Crystal record: Cr3NiBi4 (P-3m1)

This crystal was derived from Cr3NiSb4 (P-3m1) by replacing Sb by Bi.

r2SCAN: meta-GGA DFT (VASP), gave the structure
PBEsol: plane-wave DFT (VASP), relaxed for itself
SevenNet-l3i5: machine-learned potential, relaxed for itself
LDA: plane-wave DFT (GPAW), at the r2SCAN geometry

Computing times, on virtual CPUs of a shared Intel Xeon server
Method | k-points | One run
r2SCAN (VASP) | 12×12×4 | not given
PBEsol (VASP) | 12×12×4 | not given
LDA (GPAW) | 12×12×4 | 4.9 min on 8 CPUs
LAK (VASP) | 12×12×4 | not given
SevenNet-l3i5 | n/a | under 1 s on 1 CPU
One run is the wall time to compute the 8-atom cell from scratch, at fixed geometry with those k-points, plus any analysis of its bands, orbitals and charges, which differs between methods.

r2SCAN tends to overstate a metal's moments. The density of states is a broadened average over interpolated bands, and can be 20% or more from the value at the Fermi level itself. The spins were started parallel, and another order may lie lower.

The crystal is trigonal (P-3m1). Its primitive cell in POSCAR format:
Cr3NiBi4
1.0
4.2117 0 0
-2.1058 3.6474 0
0 0 11.7862
Cr Ni Bi
3 1 4
Direct
0 0 0.5
0 0 0.2397
0 0 0.7603
0 0 0
0.3333 0.6667 0.8939
0.3333 0.6667 0.3662
0.6667 0.3333 0.1061
0.6667 0.3333 0.6338

At 0 K, SevenNet-l3i5 finds no imaginary vibration in a supercell of 32 atoms. In r2SCAN it is unstable against its elements.

Property | r2SCAN | PBEsol | SevenNet-l3i5 | LDA
Formation energy (eV/atom) | 0.104 | 0.335 | 0.275 | n/a
Spin moment per atom (μB) | 1.35 | 1.27 | n/a | 1.29
Volume per atom (Å³) | 22.63 | 21.30 | 22.98 | n/a
Bulk modulus (GPa) | n/a | n/a | 60 | n/a
Density of states at E_F (states/eV per atom) | 0.43 | 0.54 | n/a | 0.56

It has no band gap in r2SCAN.